Relaxed structures: TaNbW2

In TaNbW2, every Nb atom was replaced by Ti or V. Each began in the structure of TaNbW2, and the atoms and the lattice relaxed within its symmetry.

TaNbW2 (Imm2), relaxed in PBEsol (our DFT code):
{"group": "Imm2", "cell": {"a": 3.198, "b": 4.528, "c": 9.121}, "sites": [["Nb", "2a", 0, 0, 0.9959], ["Ta", "2b", 0, 0.5, 0.7531], ["W", "2a", 0, 0, 0.5047], ["W", "2b", 0, 0.5, 0.2463]]}

TaNbW2 (Imm2), relaxed in optB86b-vdW (VASP):
{"group": "Imm2", "cell": {"a": 3.215, "b": 4.55, "c": 9.172}, "sites": [["Nb", "2a", 0, 0, 0.9959], ["Ta", "2b", 0, 0.5, 0.7531], ["W", "2a", 0, 0, 0.5047], ["W", "2b", 0, 0.5, 0.2463]]}

TaNbW2 (Imm2), relaxed in MS2 (VASP):
{"group": "Imm2", "cell": {"a": 3.198, "b": 4.532, "c": 9.121}, "sites": [["Nb", "2a", 0, 0, 0.9957], ["Ta", "2b", 0, 0.5, 0.7537], ["W", "2a", 0, 0, 0.5052], ["W", "2b", 0, 0.5, 0.2453]]}

TaTiW2 (Imm2), relaxed in MS2 (VASP):
{"group": "Imm2", "cell": {"a": 3.161, "b": 4.506, "c": 9.045}, "sites": [["Ta", "2b", 0, 0.5, 0.757], ["Ti", "2a", 0, 0, 0.9941], ["W", "2a", 0, 0, 0.5072], ["W", "2b", 0, 0.5, 0.2417]]}

TaVW2 (Imm2), relaxed in PBEsol (our DFT code):
{"group": "Imm2", "cell": {"a": 3.138, "b": 4.435, "c": 8.876}, "sites": [["Ta", "2b", 0, 0.5, 0.7495], ["V", "2a", 0, 0, 0.9952], ["W", "2a", 0, 0, 0.5046], ["W", "2b", 0, 0.5, 0.2506]]}

TaVW2 (Imm2), relaxed in optB86b-vdW (VASP):
{"group": "Imm2", "cell": {"a": 3.156, "b": 4.459, "c": 8.92}, "sites": [["Ta", "2b", 0, 0.5, 0.7493], ["V", "2a", 0, 0, 0.9952], ["W", "2a", 0, 0, 0.5047], ["W", "2b", 0, 0.5, 0.2509]]}

TaVW2 (Imm2), relaxed in MS2 (VASP):
{"group": "Imm2", "cell": {"a": 3.133, "b": 4.429, "c": 8.87}, "sites": [["Ta", "2b", 0, 0.5, 0.7491], ["V", "2a", 0, 0, 0.9954], ["W", "2a", 0, 0, 0.505], ["W", "2b", 0, 0.5, 0.2506]]}

TaVW2 (Imm2), held on the lattice of TaNbW2, relaxed in r2SCAN (our DFT code):
{"group": "Imm2", "cell": {"a": 3.219, "b": 4.541, "c": 9.209}, "sites": [["Ta", "2b", 0, 0.5, 0.7514], ["V", "2a", 0, 0, 0.9934], ["W", "2a", 0, 0, 0.5067], ["W", "2b", 0, 0.5, 0.2485]]}

TaVW2 (Imm2), held on the lattice of TaNbW2, relaxed in PBEsol (our DFT code):
{"group": "Imm2", "cell": {"a": 3.198, "b": 4.528, "c": 9.121}, "sites": [["Ta", "2b", 0, 0.5, 0.7509], ["V", "2a", 0, 0, 0.9944], ["W", "2a", 0, 0, 0.5057], ["W", "2b", 0, 0.5, 0.2491]]}

TaVW2 (Imm2), held on the lattice of TaNbW2, relaxed in MS2 (VASP):
{"group": "Imm2", "cell": {"a": 3.198, "b": 4.532, "c": 9.122}, "sites": [["Ta", "2b", 0, 0.5, 0.7504], ["V", "2a", 0, 0, 0.9941], ["W", "2a", 0, 0, 0.5063], ["W", "2b", 0, 0.5, 0.2492]]}
